Relaxed structures: CaAg3

In CaAg3, every Ca atom was replaced by Li, Mg or Cd. Each began in the structure of CaAg3, and the atoms and the lattice relaxed within its symmetry.

CaAg3 (I4/mmm), unstable to distortion according to a learned potential, relaxed in LDA (VASP):
{"group": "I4/mmm", "cell": {"a": 4.235, "c": 8.292}, "sites": [["Ag", "2b", 0, 0, 0.5], ["Ag", "4d", 0, 0.5, 0.25], ["Ca", "2a", 0, 0, 0]]}

LiAg3 (I4/mmm), relaxed in LDA (VASP):
{"group": "I4/mmm", "cell": {"a": 3.93, "c": 7.946}, "sites": [["Ag", "2b", 0, 0, 0.5], ["Ag", "4d", 0, 0.5, 0.25], ["Li", "2a", 0, 0, 0]]}

MgAg3 (I4/mmm), relaxed in LDA (VASP):
{"group": "I4/mmm", "cell": {"a": 4.03, "c": 8.034}, "sites": [["Ag", "2b", 0, 0, 0.5], ["Ag", "4d", 0, 0.5, 0.25], ["Mg", "2a", 0, 0, 0]]}

CdAg3 (I4/mmm), relaxed in LDA (VASP):
{"group": "I4/mmm", "cell": {"a": 4.064, "c": 8.094}, "sites": [["Ag", "2b", 0, 0, 0.5], ["Ag", "4d", 0, 0.5, 0.25], ["Cd", "2a", 0, 0, 0]]}
